Relaxed structures: ScAlO3

Biaxial strain was applied to ScAlO3 in the (10-10) plane. Positive strain is tensile. The atoms and the rest of the lattice relaxed, so that the only stress is the imposed one.

ScAlO3 (R32), -1.5% biaxial strain in the (10-10) plane, relaxed in PBE (Quantum ESPRESSO):
{"group": "C2", "cell": {"a": 8.935, "b": 5.022, "c": 5.381, "beta": 123.43}, "sites": [["Al", "4c", 0.1043, 0.9996, 0.3094], ["O", "2a", 0, 0.7173, 0], ["O", "2b", 0, 0.8289, 0.5], ["O", "4c", 0.1402, 0.1398, 0.0012], ["O", "4c", 0.1641, 0.3356, 0.501], ["Sc", "4c", 0.1084, 0.5019, 0.8211]]}

ScAlO3 (R32), -0.75% biaxial strain in the (10-10) plane, relaxed in PBE (Quantum ESPRESSO):
{"group": "C2", "cell": {"a": 8.882, "b": 5.061, "c": 5.403, "beta": 123.13}, "sites": [["Al", "4c", 0.1036, 0.9998, 0.3089], ["O", "2a", 0, 0.7181, 0], ["O", "2b", 0, 0.8285, 0.5], ["O", "4c", 0.1404, 0.1402, 0.0007], ["O", "4c", 0.1641, 0.3357, 0.5005], ["Sc", "4c", 0.1073, 0.5009, 0.8198]]}

ScAlO3 (R32), +0.75% biaxial strain in the (10-10) plane, relaxed in PBE (Quantum ESPRESSO):
{"group": "C2", "cell": {"a": 8.783, "b": 5.137, "c": 5.451, "beta": 122.59}, "sites": [["Al", "4c", 0.102, 0.0001, 0.3081], ["O", "2a", 0, 0.7193, 0], ["O", "2b", 0, 0.828, 0.5], ["O", "4c", 0.1408, 0.1409, 0.9992], ["O", "4c", 0.1642, 0.3362, 0.4996], ["Sc", "4c", 0.1052, 0.4992, 0.8176]]}

ScAlO3 (R32), +1.5% biaxial strain in the (10-10) plane, relaxed in PBE (Quantum ESPRESSO):
{"group": "C2", "cell": {"a": 8.737, "b": 5.175, "c": 5.477, "beta": 122.34}, "sites": [["Al", "4c", 0.1012, 0.0001, 0.3077], ["O", "2a", 0, 0.7197, 0], ["O", "2b", 0, 0.828, 0.5], ["O", "4c", 0.1409, 0.1412, 0.9983], ["O", "4c", 0.1643, 0.3366, 0.4994], ["Sc", "4c", 0.1043, 0.4984, 0.8167]]}

ScAlO3 (R32), +1.5% biaxial strain in the (10-10) plane, other dimensions held, relaxed in PBE (Quantum ESPRESSO):
{"group": "C2", "cell": {"a": 8.831, "b": 5.175, "c": 5.484, "beta": 122.46}, "sites": [["Al", "4c", 0.1018, 0, 0.3078], ["O", "2a", 0, 0.7192, 0], ["O", "2b", 0, 0.8279, 0.5], ["O", "4c", 0.1409, 0.1409, 0.9991], ["O", "4c", 0.164, 0.3366, 0.4995], ["Sc", "4c", 0.1052, 0.4989, 0.8175]]}
